Relaxed structures: Al2Si4O11

In Al2Si4O11, every Si atom was replaced by Ti, Ge or Sn. Each began in the structure of Al2Si4O11, and the atoms and the lattice relaxed within its symmetry.

Al2Si4O11 (P-1), relaxed in rVV10:
{"group": "P-1", "cell": {"a": 5.23, "b": 5.236, "c": 9.475, "alpha": 85.7, "beta": 79.32, "gamma": 61.48}, "sites": [["Al", "2i", 0.1874, 0.1869, 0.9998], ["O", "1a", 0, 0, 0], ["O", "2i", 0.0605, 0.2809, 0.3681], ["O", "2i", 0.1186, 0.489, 0.8753], ["O", "2i", 0.4005, 0.1813, 0.6325], ["O", "2i", 0.4483, 0.0778, 0.1254], ["O", "2i", 0.4631, 0.6424, 0.6747], ["Si", "2i", 0.2336, 0.5099, 0.7026], ["Si", "2i", 0.4118, 0.1375, 0.2987]]}

Al2Ti4O11 (P-1), relaxed in r2SCAN+D3(BJ):
{"group": "P-1", "cell": {"a": 5.311, "b": 5.499, "c": 8.878, "alpha": 86.86, "beta": 82.44, "gamma": 62.05}, "sites": [["Al", "2i", 0.3643, 0.8204, 0.9987], ["O", "1a", 0, 0, 0], ["O", "2i", 0.1454, 0.46, 0.6808], ["O", "2i", 0.2039, 0.7964, 0.3826], ["O", "2i", 0.3963, 0.4887, 0.1201], ["O", "2i", 0.443, 0.1975, 0.4146], ["O", "2i", 0.4927, 0.961, 0.1396], ["Ti", "2i", 0.215, 0.4965, 0.3063], ["Ti", "2i", 0.4858, 0.1471, 0.657]]}

Al2Ti4O11 (P-1), relaxed in HSE06+D3(BJ):
{"group": "P-1", "cell": {"a": 5.269, "b": 5.47, "c": 8.818, "alpha": 87.07, "beta": 82.67, "gamma": 62.31}, "sites": [["Al", "2i", 0.3644, 0.8204, 0.9985], ["O", "1a", 0, 0, 0], ["O", "2i", 0.1481, 0.4596, 0.6833], ["O", "2i", 0.2036, 0.7933, 0.3827], ["O", "2i", 0.3948, 0.489, 0.1199], ["O", "2i", 0.4367, 0.1986, 0.416], ["O", "2i", 0.4912, 0.9629, 0.1407], ["Ti", "2i", 0.2128, 0.4949, 0.3051], ["Ti", "2i", 0.4873, 0.1481, 0.6561]]}

Al2Ge4O11 (P-1), relaxed in rVV10:
{"group": "P-1", "cell": {"a": 5.335, "b": 5.353, "c": 9.594, "alpha": 84.95, "beta": 79.17, "gamma": 62.01}, "sites": [["Al", "2i", 0.1862, 0.1843, 0.9996], ["Ge", "2i", 0.2479, 0.5094, 0.6969], ["Ge", "2i", 0.3955, 0.1384, 0.3077], ["O", "1a", 0, 0, 0], ["O", "2i", 0.0338, 0.2194, 0.3829], ["O", "2i", 0.1045, 0.4935, 0.8791], ["O", "2i", 0.3578, 0.1769, 0.6166], ["O", "2i", 0.4406, 0.4395, 0.3322], ["O", "2i", 0.4505, 0.0594, 0.123]]}

Al2Ge4O11 (P-1), relaxed in HSE06+D3(BJ):
{"group": "P-1", "cell": {"a": 5.264, "b": 5.275, "c": 9.518, "alpha": 84.86, "beta": 79.03, "gamma": 61.85}, "sites": [["Al", "2i", 0.1868, 0.185, 0.9997], ["Ge", "2i", 0.2453, 0.5112, 0.699], ["Ge", "2i", 0.3978, 0.1356, 0.305], ["O", "1a", 0, 0, 0], ["O", "2i", 0.0377, 0.2232, 0.3791], ["O", "2i", 0.102, 0.4945, 0.8788], ["O", "2i", 0.362, 0.1798, 0.6201], ["O", "2i", 0.451, 0.0565, 0.123], ["O", "2i", 0.4532, 0.4279, 0.3265]]}

Al2Sn4O11 (P-1), relaxed in rVV10:
{"group": "P-1", "cell": {"a": 4.087, "b": 5.603, "c": 10.579, "alpha": 99.87, "beta": 90.38, "gamma": 111.31}, "sites": [["Al", "2i", 0.0901, 0.7568, 0.0534], ["O", "1a", 0, 0, 0], ["O", "2i", 0.1583, 0.2972, 0.6487], ["O", "2i", 0.1893, 0.3889, 0.2797], ["O", "2i", 0.229, 0.5605, 0.9225], ["O", "2i", 0.4024, 0.8198, 0.5715], ["O", "2i", 0.4133, 0.9099, 0.1885], ["Sn", "2i", 0.3529, 0.6887, 0.7489], ["Sn", "2i", 0.3807, 0.7796, 0.3719]]}

Al2Sn4O11 (P-1), relaxed in r2SCAN+D3(BJ):
{"group": "P-1", "cell": {"a": 4.011, "b": 5.513, "c": 10.401, "alpha": 100.04, "beta": 90.22, "gamma": 111.3}, "sites": [["Al", "2i", 0.0921, 0.7562, 0.0538], ["O", "1a", 0, 0, 0], ["O", "2i", 0.1557, 0.2946, 0.6481], ["O", "2i", 0.1913, 0.3898, 0.2796], ["O", "2i", 0.2299, 0.5604, 0.9207], ["O", "2i", 0.402, 0.8179, 0.5705], ["O", "2i", 0.4162, 0.9114, 0.1899], ["Sn", "2i", 0.35, 0.6874, 0.7472], ["Sn", "2i", 0.3826, 0.781, 0.3715]]}

Al2Sn4O11 (P-1), relaxed in HSE06+D3(BJ):
{"group": "P-1", "cell": {"a": 3.988, "b": 5.491, "c": 10.349, "alpha": 79.81, "beta": 89.8, "gamma": 68.71}, "sites": [["Al", "2i", 0.3361, 0.7561, 0.9461], ["O", "1a", 0, 0, 0], ["O", "2i", 0.1392, 0.7052, 0.6479], ["O", "2i", 0.1987, 0.6098, 0.2799], ["O", "2i", 0.3298, 0.4395, 0.9206], ["O", "2i", 0.4161, 0.1819, 0.5704], ["O", "2i", 0.495, 0.088, 0.1901], ["Sn", "2i", 0.3373, 0.3126, 0.747], ["Sn", "2i", 0.3982, 0.2188, 0.3716]]}

Al2Ge4O11 (P-1), held on the lattice of Al2Si4O11, relaxed in rVV10:
{"group": "P-1", "cell": {"a": 5.23, "b": 5.236, "c": 9.475, "alpha": 85.7, "beta": 79.32, "gamma": 61.48}, "sites": [["Al", "2i", 0.1884, 0.185, 0.999], ["Ge", "2i", 0.2555, 0.5099, 0.6947], ["Ge", "2i", 0.3886, 0.1417, 0.3132], ["O", "1a", 0, 0, 0], ["O", "2i", 0.0247, 0.2041, 0.3856], ["O", "2i", 0.1074, 0.4944, 0.8775], ["O", "2i", 0.3464, 0.1746, 0.6132], ["O", "2i", 0.4151, 0.461, 0.3366], ["O", "2i", 0.4503, 0.0607, 0.1257]]}

Al2Ge4O11 (P-1), held on the lattice of Al2Si4O11, relaxed in r2SCAN+D3(BJ):
{"group": "P-1", "cell": {"a": 5.181, "b": 5.187, "c": 9.388, "alpha": 85.82, "beta": 79.26, "gamma": 61.37}, "sites": [["Al", "2i", 0.1888, 0.1857, 0.9992], ["Ge", "2i", 0.2526, 0.5098, 0.6956], ["Ge", "2i", 0.3912, 0.1405, 0.3117], ["O", "1a", 0, 0, 0], ["O", "2i", 0.0283, 0.2111, 0.3837], ["O", "2i", 0.1053, 0.4943, 0.8769], ["O", "2i", 0.3514, 0.1752, 0.6148], ["O", "2i", 0.4273, 0.4512, 0.3334], ["O", "2i", 0.4505, 0.0585, 0.1262]]}

Al2Ge4O11 (P-1), held on the lattice of Al2Si4O11, relaxed in HSE06+D3(BJ):
{"group": "P-1", "cell": {"a": 5.166, "b": 5.17, "c": 9.406, "alpha": 85.58, "beta": 79.14, "gamma": 61.41}, "sites": [["Al", "2i", 0.1887, 0.1858, 0.9993], ["Ge", "2i", 0.2531, 0.51, 0.6966], ["Ge", "2i", 0.3905, 0.1396, 0.3103], ["O", "1a", 0, 0, 0], ["O", "2i", 0.0277, 0.2103, 0.3824], ["O", "2i", 0.1043, 0.4949, 0.877], ["O", "2i", 0.3527, 0.1759, 0.616], ["O", "2i", 0.4276, 0.4498, 0.3307], ["O", "2i", 0.4504, 0.0569, 0.1258]]}
